Relaxed structures: TiFe6Ge6

The amount of Si in TiFe6Ge6 was varied, by putting it in place of one Ge atom (site 1 of 3) in cells of 39 and 13 atoms. In each cell the atoms and the lattice relaxed.

TiFe6Ge6 (P6/mmm), spin-polarized, relaxed in r2SCAN (VASP) (doubtful):
{"group": "P6/mmm", "cell": {"a": 5.017, "c": 8.101}, "sites": [["Fe", "6i", 0, 0.5, 0.2485], ["Ge", "2c", "1/3", "2/3", 0], ["Ge", "2d", "1/3", "2/3", 0.5], ["Ge", "2e", 0, 0, 0.3382], ["Ti", "1a", 0, 0, 0]]}

Si substituting for Ge (site 1 of 3) in TiFe6Ge6 (P6/mmm), 5.56% Si, spin-polarized, relaxed in PBE (GPAW):
{"group": "P6mm", "cell": {"a": 8.649, "c": 8.052}, "sites": [["Fe", "3c", 0, 0.5, 0.249], ["Fe", "3c", 0, 0.5, 0.7516], ["Fe", "6e", 0.1641, 0.3282, 0.2492], ["Fe", "6e", 0.1668, 0.3336, 0.7519], ["Ge", "1a", 0, 0, 0.6569], ["Ge", "2b", "1/3", "2/3", 0.3367], ["Ge", "2b", "1/3", "2/3", 0.6622], ["Ge", "6d", 0, 0.3328, 0.5], ["Ge", "6d", 0, 0.3338, 0.0005], ["Si", "1a", 0, 0, 0.3345], ["Ti", "1a", 0, 0, 0.9994], ["Ti", "2b", "1/3", "2/3", 0.0001]]}

Si substituting for Ge (site 1 of 3) in TiFe6Ge6 (P6/mmm), 16.7% Si, spin-polarized, relaxed in PBE (GPAW) (doubtful):
{"group": "P6mm", "cell": {"a": 4.966, "c": 8.031}, "sites": [["Fe", "3c", 0, 0.5, 0.248], ["Fe", "3c", 0, 0.5, 0.7495], ["Ge", "1a", 0, 0, 0.3433], ["Ge", "2b", "1/3", "2/3", 0.5], ["Ge", "2b", "1/3", "2/3", 0.9987], ["Si", "1a", 0, 0, 0.6669], ["Ti", "1a", 0, 0, 0.9998]]}

Si substituting for Ge (site 1 of 3) in TiFe6Ge6 (P6/mmm), 16.7% Si, spin-polarized, relaxed in r2SCAN (VASP) (doubtful):
{"group": "P6mm", "cell": {"a": 4.987, "c": 8.078}, "sites": [["Fe", "3c", 0, 0.5, 0.2481], ["Fe", "3c", 0, 0.5, 0.75], ["Ge", "1a", 0, 0, 0.3439], ["Ge", "2b", "1/3", "2/3", 0.5], ["Ge", "2b", "1/3", "2/3", 0.9994], ["Si", "1a", 0, 0, 0.664], ["Ti", "1a", 0, 0, 0.999]]}
